Relaxed structures: CaGa4

In CaGa4, a fraction x of the Ga atoms was replaced by Si. Every composition used one cell of 5 atoms with 4 of these sites, and the atoms and the lattice relaxed.

CaGa4 (C2/m), relaxed in PBE (VASP):
{"group": "C2/m", "cell": {"a": 6.221, "b": 6.183, "c": 6.169, "beta": 119.15}, "sites": [["Ca", "2a", 0, 0, 0], ["Ga", "4h", 0, 0.2329, 0.5], ["Ga", "4i", 0.096, 0.5, 0.2305]]}
